Relaxed structures: LiSbSe2

The amount of Ge in LiSbSe2 was varied, by putting it in place of one Sb atom in cells of 32 and 16 atoms. In each cell the atoms and the lattice relaxed.

Ge substituting for Sb in LiSbSe2 (P21/m), 12.5% Ge, relaxed in PBE:
32
Lattice="5.6622 -5.8792 -5.7703 -5.6649 -5.4573 6.1684 -5.6815 -5.8764 -5.766" pbc="T T T"
Sb 1.379 -10.228 -9.062
Se -1.433 -10.174 -8.572
Li 1.36 -7.296 -5.75
Li -1.429 -10.08 -5.651
Li -4.213 -7.295 -5.747
Se -1.426 -7.295 -5.728
Se -4.282 -10.144 -5.622
Li -4.279 -12.962 -5.514
Se -1.431 -12.963 -5.525
Se -4.283 -15.78 -5.424
Sb 1.433 -4.351 -3.294
Sb -4.285 -10.062 -3.091
Se -1.423 -4.354 -2.854
Se -4.262 -7.19 -2.753
Se 1.413 -7.191 -2.755
Se -1.425 -10.027 -2.654
Se -7.097 -10.08 -2.599
Se -4.324 -12.856 -2.502
Sb -7.092 -7.173 -2.281
Sb -1.42 -7.174 -2.281
Ge -7.089 -12.836 -1.946
Se -1.418 -1.417 0.044
Se -4.239 -4.267 0.147
Se -1.42 -7.085 0.244
Li -1.419 -4.264 0.154
Li -7.092 -9.968 0.322
Se -4.241 -9.902 0.344
Li -4.243 -7.084 0.253
Li -1.421 -9.906 0.352
Sb -4.231 -4.183 2.677
Se -4.197 -6.978 3.266
Sb -7.081 -6.963 3.686

Ge substituting for Sb in LiSbSe2 (P21/m), 25% Ge, spin-polarized, relaxed in PBE:
16
Lattice="5.6202 -0.211 -5.9696 -5.6254 -5.6195 0.2024 -5.6228 5.6225 -0.1923" pbc="T T T"
Se -1.41 -1.614 -5.901
Sb -4.219 1.285 -3.493
Sb 1.405 1.284 -3.498
Se -4.149 4.113 -3.105
Se -7.032 1.233 -3.001
Se -1.408 1.372 -3.011
Se -4.29 -1.508 -2.908
Sb -1.409 -1.494 -2.5
Ge -7.033 -1.487 -2.312
Li -4.205 4.216 -0.183
Li -7.03 1.393 -0.082
Se -4.218 1.406 -0.061
Li -1.406 1.417 -0.088
Li -4.231 -1.405 0.014
Se -1.406 -1.406 0.024
Se -4.219 -4.215 0.136
